Relaxed structures: Ta3Nb2C5

One point defect at a time was put into Ta3Nb2C5: Nb vacancy; Ta-on-Nb antisite. The perfect cell has 30 atoms. Its lattice was held, and the atoms relaxed.

A neutral Nb vacancy in Ta3Nb2C5 (C2/m), 30-atom cell, relaxed in PBEsol (VASP):
29
Lattice="5.2171 -4.712 -0.0006 5.2171 4.712 -0.0006 -3.7951 0 6.7018" pbc="T T T"
C 3.807 -1.568 0.679
C 9.016 0 0.714
C 3.807 1.568 0.679
Nb 7.575 -1.543 1.277
Nb 2.365 0 1.251
Nb 7.575 1.543 1.277
C 0.939 -1.555 2.016
C 6.155 0 2.014
C 0.939 1.555 2.016
Ta 4.748 -1.544 2.732
Ta 4.748 1.544 2.732
Ta -0.476 0 2.761
C 3.321 -3.143 3.343
C 3.33 0 3.312
C 3.321 3.143 3.343
Ta 1.988 -1.526 4.023
Ta 1.988 1.526 4.023
Ta 7.076 0 4.071
C 5.724 -1.598 4.67
C 0.496 0 4.695
C 5.724 1.598 4.67
Nb -0.948 -1.635 5.371
Nb -0.948 1.635 5.371
C 2.81 -1.597 6.043
C -2.401 0 6.015
C 2.81 1.597 6.043
Ta 1.469 0 6.649
Ta 1.334 -3.186 6.696
Ta 1.334 3.186 6.696

A neutral Ta-on-Nb antisite in Ta3Nb2C5 (C2/m), 30-atom cell, relaxed in PBEsol (VASP):
30
Lattice="5.2171 -4.712 -0.0006 5.2171 4.712 -0.0006 -3.7951 0 6.7018" pbc="T T T"
Ta 5.227 -3.136 0.002
Ta 5.214 0 0.005
Ta 5.227 3.136 0.002
C 3.815 -1.571 0.673
C 9.027 0 0.662
C 3.815 1.571 0.673
Nb 7.588 -1.577 1.326
Nb 2.374 0 1.328
Nb 7.588 1.577 1.326
C 0.934 -1.569 2.02
C 6.152 0 2.019
C 0.934 1.569 2.02
Ta 4.728 -1.574 2.68
Ta -0.489 0 2.678
Ta 4.728 1.574 2.68
C 3.32 -3.142 3.351
C 3.323 0 3.361
C 3.32 3.142 3.351
Ta 1.902 -1.577 4.014
Ta 7.132 0 4.01
Ta 1.902 1.577 4.014
C 5.697 -1.563 4.686
C 0.488 0 4.682
C 5.697 1.563 4.686
Nb -0.951 -1.563 5.381
Ta 4.268 0 5.377
Nb -0.951 1.563 5.381
C 2.832 -1.561 6.022
C -2.394 0 6.028
C 2.832 1.561 6.022
